Tetragonal Fe3Co5Pt2 from first principles

The starting structure is that of CoFe (Pm-3m), with 2/5 of the Fe replaced by Pt in one ordered arrangement.

The geometry is from PBE (420 eV cutoff) under symmetry constraints. Single-point runs followed with r2SCAN. Values from the machine-learned potential MACE-MPA-0 follow a separate relaxation.

Computing times, on virtual CPUs of a shared Intel Xeon (Granite Rapids) server
Method | k-points | One run
PBE | 11×11×2 | 30 s on 12 CPUs
r2SCAN | 11×11×2 | 3.1 min on 2 CPUs
MACE-MPA-0 | n/a | under 1 s on 1 CPU
One run is the wall time to compute the 10-atom cell from scratch, at fixed geometry with those k-points, plus any analysis of its bands, orbitals and charges, which differs between methods.

The density of states is a broadened average over interpolated bands, and can be 20% or more from the value at the Fermi level itself. The spins were started parallel, and another order may lie lower. The k-mesh alone can make changes of about 3% in the density of states, so its trend here is hardly resolved.

The crystal is tetragonal, P4/mmm (No. 123), with a = 2.799 Å, c = 15.707 Å. Its sites are Fe 2g (0, 0, 0.3148), 1b (0, 0, 1/2); Co 2h (1/2, 1/2, 0.2272), 1c (1/2, 1/2, 0), 2h (1/2, 1/2, 0.4082); Pt 2g (0, 0, 0.1127).

Property | Method and value
Formation energy (eV/atom) | PBE gives −0.062, MACE-MPA-0 gives −0.049
Bulk modulus (GPa) | MACE-MPA-0 gives 203
Density of states within 0.4 eV of E_F (states/eV per atom) | PBE gives 0.84, r2SCAN gives 0.53

At 0 K, MACE-MPA-0 finds a vibration that is very soft or unstable.